Relaxed structures: NaBi2

In NaBi2, every Na atom was replaced by Rb or Cs. Each began in the structure of NaBi2, and the atoms and the lattice relaxed within its symmetry.

NaBi2 (Fd-3m), relaxed in r2SCAN+D3(BJ) (VASP):
{"group": "Fd-3m", "origin": 2, "cell": {"a": 9.31}, "sites": [["Bi", "16c", 0, 0, 0], ["Na", "8b", 0.125, 0.125, 0.625]]}

RbBi2 (Fd-3m), relaxed in r2SCAN+D3(BJ) (VASP):
{"group": "Fd-3m", "origin": 2, "cell": {"a": 9.569}, "sites": [["Bi", "16c", 0, 0, 0], ["Rb", "8b", 0.125, 0.125, 0.625]]}

CsBi2 (Fd-3m), relaxed in r2SCAN+D3(BJ) (VASP):
{"group": "Fd-3m", "origin": 2, "cell": {"a": 9.712}, "sites": [["Bi", "16c", 0, 0, 0], ["Cs", "8b", 0.125, 0.125, 0.625]]}
